Relaxed structures: MgSe

The amount of S in MgSe was varied, by putting it in place of one Se atom (site 2 of 2) in cells of 72, 48 and 24 atoms. In each cell the atoms and the lattice relaxed.

MgSe (Pmmn), relaxed in HSE06:
{"group": "Pmmn", "origin": 2, "cell": {"a": 4.227, "b": 12.988, "c": 6.21}, "sites": [["Mg", "2a", 0.25, 0.25, 0.0763], ["Mg", "4e", 0.25, 0.5996, 0.4277], ["Se", "2b", 0.25, 0.75, 0.1593], ["Se", "4e", 0.25, 0.0953, 0.3336]]}

S substituting for Se (site 2 of 2) in MgSe (Pmmn), 2.78% S, relaxed in HSE06:
72
Lattice="0 0.0139 12.4099 12.666 0 0 0 12.9691 0.0146" pbc="T T T"
Mg 6.332 6.486 0.474
Mg 10.556 6.486 0.474
Mg 2.111 6.371 0.575
Se 2.111 0.039 0.993
Se 6.335 0.015 0.987
Se 10.553 0.015 0.987
Se 6.317 4.496 2.085
Se 10.571 4.496 2.085
Se 2.111 8.482 2.059
Se 6.333 8.503 2.061
Se 10.555 8.503 2.061
S 2.111 4.492 2.169
Mg 2.111 2.032 2.625
Mg 6.33 1.965 2.658
Mg 10.558 1.965 2.658
Mg 2.111 11.029 2.652
Mg 6.336 11.029 2.661
Mg 10.552 11.029 2.661
Mg 0.048 4.552 3.533
Mg 4.174 4.552 3.533
Mg 0.002 8.447 3.546
Mg 4.22 8.447 3.546
Mg 8.444 8.443 3.545
Mg 8.444 4.547 3.56
Se 0.012 2.027 4.126
Se 4.21 2.027 4.126
Se 8.444 2.016 4.139
Se 0.002 10.973 4.137
Se 4.22 10.973 4.137
Se 8.444 10.968 4.148
Se 0.008 6.496 5.211
Se 4.214 6.496 5.211
Se 8.444 6.502 5.223
Mg 0.009 0.013 5.718
Mg 4.213 0.013 5.718
Mg 8.444 12.973 5.747
Mg 2.111 6.503 6.684
Mg 6.325 6.497 6.678
Mg 10.563 6.497 6.678
Se 2.111 12.968 7.208
Se 6.324 12.97 7.2
Se 10.564 12.97 7.2
Se 2.111 4.487 8.27
Se 6.33 4.487 8.27
Se 10.558 4.487 8.27
Se 2.111 8.492 8.301
Se 6.316 8.485 8.303
Se 10.572 8.485 8.303
Mg 6.331 1.956 8.849
Mg 10.557 1.956 8.849
Mg 2.111 1.958 8.852
Mg 2.111 11.021 8.883
Mg 6.323 11.019 8.874
Mg 10.565 11.019 8.874
Mg 8.444 4.542 9.75
Mg 0 4.541 9.757
Mg 4.222 4.541 9.757
Mg 0.013 8.426 9.803
Mg 4.209 8.426 9.803
Mg 8.444 8.442 9.763
Se 0 2.011 10.335
Se 4.222 2.011 10.335
Se 8.444 2.012 10.329
Se 8.444 10.972 10.347
Se 0.002 10.963 10.372
Se 4.22 10.963 10.372
Se 8.444 6.488 11.424
Se 0.026 6.459 11.462
Se 4.196 6.459 11.462
Mg 0.002 0.012 11.939
Mg 4.22 0.012 11.939
Mg 8.444 12.98 11.946

S substituting for Se (site 2 of 2) in MgSe (Pmmn), 2.78% S, relaxed in PBEsol:
72
Lattice="0 0.0125 12.3637 12.6075 0 0 0 12.9575 0.013" pbc="T T T"
Mg 6.303 6.482 0.468
Mg 10.508 6.482 0.468
Mg 2.101 6.362 0.572
Se 2.101 0.04 0.994
Se 6.306 0.014 0.988
Se 10.504 0.014 0.988
Se 2.101 8.476 2.036
Se 6.303 8.505 2.035
Se 10.507 8.505 2.035
S 2.101 4.478 2.146
Se 6.288 4.483 2.056
Se 10.522 4.483 2.056
Mg 2.101 2.025 2.621
Mg 2.101 11.02 2.643
Mg 6.301 1.959 2.654
Mg 10.509 1.959 2.654
Mg 6.307 11.023 2.658
Mg 10.503 11.023 2.658
Mg 8.405 4.548 3.536
Mg 0.045 4.552 3.512
Mg 4.158 4.552 3.512
Mg 0.001 8.434 3.528
Mg 4.201 8.434 3.528
Mg 8.405 8.43 3.524
Se 0.011 2.034 4.128
Se 4.191 2.034 4.128
Se 8.405 2.024 4.141
Se 0.004 10.954 4.138
Se 4.199 10.954 4.138
Se 8.405 10.948 4.153
Se 0.007 6.488 5.187
Se 4.196 6.488 5.187
Se 8.405 6.494 5.197
Mg 0.01 0.013 5.697
Mg 4.192 0.013 5.697
Mg 8.405 0.006 5.714
Mg 6.297 6.489 6.65
Mg 10.513 6.489 6.65
Mg 2.101 6.495 6.657
Se 2.101 12.958 7.185
Se 6.294 12.959 7.175
Se 10.516 12.959 7.175
Se 2.101 4.474 8.222
Se 6.301 4.473 8.222
Se 10.509 4.473 8.222
Se 2.101 8.493 8.249
Se 6.285 8.483 8.253
Se 10.525 8.483 8.253
Mg 6.301 1.949 8.824
Mg 10.509 1.949 8.824
Mg 2.101 1.951 8.828
Mg 6.292 11.013 8.843
Mg 10.518 11.013 8.843
Mg 2.101 11.016 8.855
Mg 0 4.542 9.715
Mg 4.203 4.542 9.715
Mg 8.405 4.542 9.708
Mg 8.405 8.43 9.717
Mg 0.015 8.413 9.758
Mg 4.188 8.413 9.758
Se 0 2.018 10.317
Se 4.202 2.018 10.317
Se 8.405 2.018 10.31
Se 0.002 10.944 10.349
Se 4.201 10.944 10.349
Se 8.405 10.953 10.321
Se 0.029 6.454 11.415
Se 4.174 6.454 11.415
Se 8.405 6.483 11.376
Mg 0.001 12.968 11.91
Mg 4.201 12.968 11.91
Mg 8.405 12.966 11.901

S substituting for Se (site 2 of 2) in MgSe (Pmmn), 2.78% S, relaxed in r2SCAN:
72
Lattice="0 0.0129 12.2827 12.6629 0 0 0 12.9958 0.0134" pbc="T T T"
Mg 6.33 6.499 0.444
Mg 10.553 6.499 0.444
Mg 2.11 6.385 0.542
Se 2.11 0.039 1.013
Se 6.334 0.015 1.009
Se 10.55 0.015 1.009
Se 6.316 4.486 2.02
Se 10.568 4.486 2.02
Se 2.11 8.512 1.996
Se 6.331 8.539 1.995
Se 10.553 8.539 1.995
S 2.11 4.487 2.11
Mg 2.11 2.039 2.624
Mg 2.11 11.044 2.647
Mg 6.328 1.974 2.66
Mg 10.556 1.974 2.66
Mg 6.334 11.047 2.662
Mg 10.55 11.047 2.662
Mg 0.044 4.557 3.471
Mg 4.176 4.557 3.471
Mg 8.442 4.551 3.494
Mg 0.001 8.468 3.48
Mg 4.22 8.468 3.48
Mg 8.442 8.465 3.478
Se 0.013 2.049 4.127
Se 4.208 2.049 4.127
Se 8.442 2.038 4.141
Se 0.003 10.977 4.135
Se 4.217 10.977 4.135
Se 8.442 10.971 4.148
Se 0.007 6.51 5.127
Se 4.214 6.51 5.127
Se 8.442 6.515 5.136
Mg 0.01 0.012 5.683
Mg 4.211 0.012 5.683
Mg 8.442 13 5.712
Mg 2.11 6.515 6.591
Mg 6.325 6.51 6.584
Mg 10.559 6.51 6.584
Se 2.11 12.994 7.164
Se 6.322 12.996 7.156
Se 10.561 12.996 7.156
Se 2.11 4.477 8.14
Se 6.329 4.477 8.141
Se 10.555 4.477 8.141
Se 2.11 8.527 8.173
Se 6.315 8.519 8.176
Se 10.569 8.519 8.176
Mg 2.11 1.965 8.79
Mg 6.33 1.964 8.787
Mg 10.554 1.964 8.787
Mg 2.11 11.039 8.819
Mg 6.321 11.037 8.809
Mg 10.563 11.037 8.809
Mg 0 4.545 9.626
Mg 4.221 4.545 9.626
Mg 8.442 4.546 9.621
Mg 8.442 8.464 9.636
Mg 0.013 8.448 9.674
Mg 4.208 8.448 9.674
Se 0 2.033 10.273
Se 4.221 2.033 10.273
Se 8.442 2.034 10.267
Se 0.002 10.968 10.307
Se 4.219 10.968 10.307
Se 8.442 10.977 10.283
Se 0.026 6.472 11.312
Se 4.195 6.472 11.312
Se 8.442 6.5 11.276
Mg 0.001 0.012 11.841
Mg 4.22 0.012 11.841
Mg 8.442 13.006 11.847

S substituting for Se (site 2 of 2) in MgSe (Pmmn), 4.17% S, relaxed in HSE06:
48
Lattice="-8.4379 -0.0104 -6.2033 8.4379 -0.0104 -6.2033 0 -12.9593 -0.0218" pbc="T T T"
Se -2.089 -8.492 -10.353
Se 2.109 -4.502 -10.367
S 2.109 -8.49 -10.266
Se -2.128 -4.5 -10.339
Mg -2.104 -11.022 -9.78
Mg 2.109 -10.948 -9.81
Mg -2.125 -1.969 -9.759
Mg 2.109 -1.957 -9.771
Mg -4.208 -8.443 -8.871
Mg 0.048 -8.431 -8.901
Mg 4.17 -8.431 -8.901
Mg 0.002 -4.54 -8.879
Mg 4.217 -4.54 -8.879
Mg -4.232 -4.563 -8.836
Se -4.215 -10.973 -8.297
Se 0.013 -10.955 -8.309
Se 4.206 -10.955 -8.309
Se -4.222 -2.03 -8.257
Se -0.001 -2.014 -8.289
Se 4.22 -2.014 -8.289
Se -4.24 -6.522 -7.17
Se 0.008 -6.493 -7.217
Se 4.211 -6.493 -7.217
Mg 0.009 -12.965 -6.714
Mg 4.21 -12.965 -6.714
Mg -4.216 -0.014 -6.674
Mg -2.101 -6.485 -5.752
Mg 6.32 -6.485 -5.752
Mg -6.328 -6.599 -5.653
Mg 2.109 -6.48 -5.743
Se -2.099 -12.964 -5.243
Se 6.317 -12.964 -5.243
Se -6.328 -12.931 -5.237
Se 2.109 -0.011 -5.216
Se -2.13 -8.481 -4.149
Se 2.109 -8.484 -4.146
Se -2.091 -4.49 -4.135
Se 2.109 -4.484 -4.134
Mg -2.115 -11.011 -3.576
Mg 2.109 -11.014 -3.575
Mg -2.094 -1.959 -3.556
Mg 2.109 -1.958 -3.543
Mg -0.011 -8.432 -2.668
Mg 0.013 -4.552 -2.633
Se -0.004 -10.962 -2.094
Se 0.003 -2.02 -2.053
Se 0.021 -6.512 -0.967
Mg -0.003 -0.004 -0.471

S substituting for Se (site 2 of 2) in MgSe (Pmmn), 4.17% S, relaxed in PBEsol:
48
Lattice="-8.3985 -0.0099 -6.1812 8.3985 -0.0099 -6.1812 0 -12.9473 -0.0206" pbc="T T T"
Se -2.079 -8.492 -10.335
Se -2.12 -4.488 -10.318
Se 2.1 -4.494 -10.349
S 2.1 -8.49 -10.24
Mg 2.1 -10.941 -9.766
Mg -2.094 -11.016 -9.737
Mg -2.117 -1.963 -9.718
Mg 2.1 -1.952 -9.738
Mg 0.046 -8.417 -8.874
Mg 4.154 -8.417 -8.874
Mg 0.002 -4.539 -8.854
Mg 4.198 -4.539 -8.854
Mg -4.187 -8.429 -8.847
Mg -4.214 -4.563 -8.81
Se 0.012 -10.935 -8.258
Se 4.188 -10.935 -8.258
Se -4.196 -10.952 -8.249
Se -4.202 -2.037 -8.206
Se 0 -2.02 -8.246
Se 4.199 -2.02 -8.246
Se 0.008 -6.485 -7.196
Se 4.191 -6.485 -7.196
Se -4.223 -6.515 -7.148
Mg 0.01 -12.953 -6.689
Mg 4.189 -12.953 -6.689
Mg -4.196 -0.012 -6.648
Mg -2.092 -6.478 -5.734
Mg 2.1 -6.472 -5.724
Mg 6.291 -6.478 -5.734
Mg -6.299 -6.597 -5.633
Se -2.087 -12.953 -5.219
Se 6.286 -12.953 -5.219
Se -6.299 -12.913 -5.213
Se 2.1 -0.011 -5.192
Se -2.12 -8.482 -4.154
Se 2.1 -8.483 -4.148
Se -2.079 -4.478 -4.137
Se 2.1 -4.469 -4.139
Mg -2.105 -11.006 -3.556
Mg 2.1 -11.008 -3.555
Mg -2.083 -1.953 -3.536
Mg 2.1 -1.95 -3.521
Mg -0.013 -8.419 -2.666
Mg 0.015 -4.553 -2.629
Se -0.004 -10.942 -2.068
Se 0.003 -2.027 -2.025
Se 0.024 -6.505 -0.967
Mg -0.003 -0.002 -0.467

S substituting for Se (site 2 of 2) in MgSe (Pmmn), 4.17% S, relaxed in r2SCAN:
48
Lattice="-8.4359 -0.0098 -6.1404 8.4359 -0.0098 -6.1404 0 -12.9859 -0.0204" pbc="T T T"
Se -2.089 -8.527 -10.291
Se -2.128 -4.49 -10.276
Se 2.109 -4.498 -10.302
S 2.109 -8.521 -10.196
Mg -2.103 -11.039 -9.651
Mg 2.109 -10.967 -9.683
Mg -2.124 -1.977 -9.632
Mg 2.109 -1.967 -9.649
Mg -4.207 -8.464 -8.811
Mg 0.045 -8.452 -8.835
Mg 4.173 -8.452 -8.835
Mg -4.231 -4.566 -8.774
Mg 0.001 -4.544 -8.816
Mg 4.217 -4.544 -8.816
Se -4.214 -10.975 -8.169
Se 0.013 -10.959 -8.18
Se 4.205 -10.959 -8.18
Se 0 -2.035 -8.165
Se 4.218 -2.035 -8.165
Se -4.22 -2.051 -8.129
Se 0.007 -6.504 -7.173
Se 4.211 -6.504 -7.173
Se -4.239 -6.535 -7.129
Mg 0.01 -12.991 -6.621
Mg 4.208 -12.991 -6.621
Mg -4.214 -0.013 -6.582
Mg -2.102 -6.498 -5.717
Mg 2.109 -6.492 -5.709
Mg 6.32 -6.498 -5.717
Mg -6.327 -6.611 -5.622
Se -6.327 -12.956 -5.153
Se -2.097 -12.99 -5.158
Se 6.315 -12.99 -5.158
Se 2.109 -0.011 -5.131
Se -2.129 -8.517 -4.15
Se 2.109 -8.52 -4.148
Se -2.09 -4.481 -4.135
Se 2.109 -4.474 -4.135
Mg -2.115 -11.029 -3.51
Mg 2.109 -11.033 -3.51
Mg -2.094 -1.967 -3.491
Mg 2.109 -1.966 -3.477
Mg -0.011 -8.454 -2.671
Mg 0.013 -4.557 -2.634
Se -0.004 -10.965 -2.029
Se 0.002 -2.041 -1.989
Se 0.021 -6.525 -0.989
Mg -0.004 -0.003 -0.442

S substituting for Se (site 2 of 2) in MgSe (Pmmn), 8.33% S, relaxed in HSE06:
24
Lattice="-4.2119 -0.0205 -6.1945 4.2119 -0.0205 -6.1945 0 -12.9317 -0.0429" pbc="T T T"
Mg 0.04 -8.427 -8.903
Mg -0.014 -4.562 -8.845
Se 0.009 -10.948 -8.321
Se 0.002 -2.035 -8.262
Se -0.024 -6.522 -7.186
Mg 0.003 -12.951 -6.723
Mg 2.106 -6.469 -5.763
Mg -2.106 -6.593 -5.662
Se -2.106 -12.92 -5.257
Se 2.106 -12.934 -5.257
Se 2.106 -8.456 -4.16
Se 2.106 -4.469 -4.159
S -2.106 -8.467 -4.069
Se -2.106 -4.517 -4.127
Mg 2.106 -10.981 -3.595
Mg -2.106 -10.925 -3.627
Mg -2.106 -1.965 -3.561
Mg 2.106 -1.951 -3.551
Mg -0.04 -8.406 -2.709
Mg 0.014 -4.542 -2.651
Se -0.009 -10.928 -2.126
Se -0.002 -2.015 -2.067
Se 0.024 -6.501 -0.992
Mg -0.003 -12.93 -0.529

S substituting for Se (site 2 of 2) in MgSe (Pmmn), 8.33% S, relaxed in PBEsol:
24
Lattice="-4.1927 -0.0207 -6.1725 4.1927 -0.0207 -6.1725 0 -12.9198 -0.0432" pbc="T T T"
Mg 0.037 -8.414 -8.878
Mg -0.016 -4.563 -8.821
Se 0.009 -10.93 -8.273
Se 0.003 -2.043 -8.215
Se -0.027 -6.515 -7.165
Mg 0.002 -12.94 -6.699
Mg 2.096 -6.461 -5.749
Mg -2.096 -6.59 -5.641
Se -2.096 -12.908 -5.234
Se 2.096 -12.921 -5.235
Se 2.096 -8.455 -4.164
Se 2.096 -4.454 -4.166
S -2.096 -8.466 -4.066
Se -2.096 -4.508 -4.128
Mg 2.096 -10.975 -3.576
Mg -2.096 -10.92 -3.609
Mg -2.096 -1.961 -3.544
Mg 2.096 -1.943 -3.532
Mg -0.037 -8.393 -2.705
Mg 0.016 -4.543 -2.648
Se -0.009 -10.909 -2.101
Se -0.003 -2.023 -2.042
Se 0.027 -6.494 -0.992
Mg -0.002 -12.919 -0.526

S substituting for Se (site 2 of 2) in MgSe (Pmmn), 8.33% S, relaxed in r2SCAN:
24
Lattice="-4.2109 -0.0207 -6.1333 4.2109 -0.0207 -6.1333 0 -12.9578 -0.0428" pbc="T T T"
Mg 0.036 -8.448 -8.842
Mg -0.014 -4.567 -8.786
Se 0.01 -10.953 -8.197
Se 0.003 -2.058 -8.138
Se -0.024 -6.534 -7.146
Mg 0.004 -12.978 -6.634
Mg 2.105 -6.481 -5.73
Mg -2.105 -6.604 -5.632
Se 2.105 -12.961 -5.174
Se -2.105 -12.947 -5.176
Se 2.105 -8.492 -4.163
Se 2.105 -4.46 -4.161
S -2.105 -8.497 -4.064
Se -2.105 -4.509 -4.129
Mg -2.105 -10.945 -3.566
Mg 2.105 -11 -3.531
Mg -2.105 -1.974 -3.499
Mg 2.105 -1.96 -3.488
Mg -0.036 -8.428 -2.708
Mg 0.014 -4.547 -2.653
Se -0.01 -10.932 -2.063
Se -0.003 -2.037 -2.005
Se 0.024 -6.513 -1.012
Mg -0.004 -12.957 -0.501
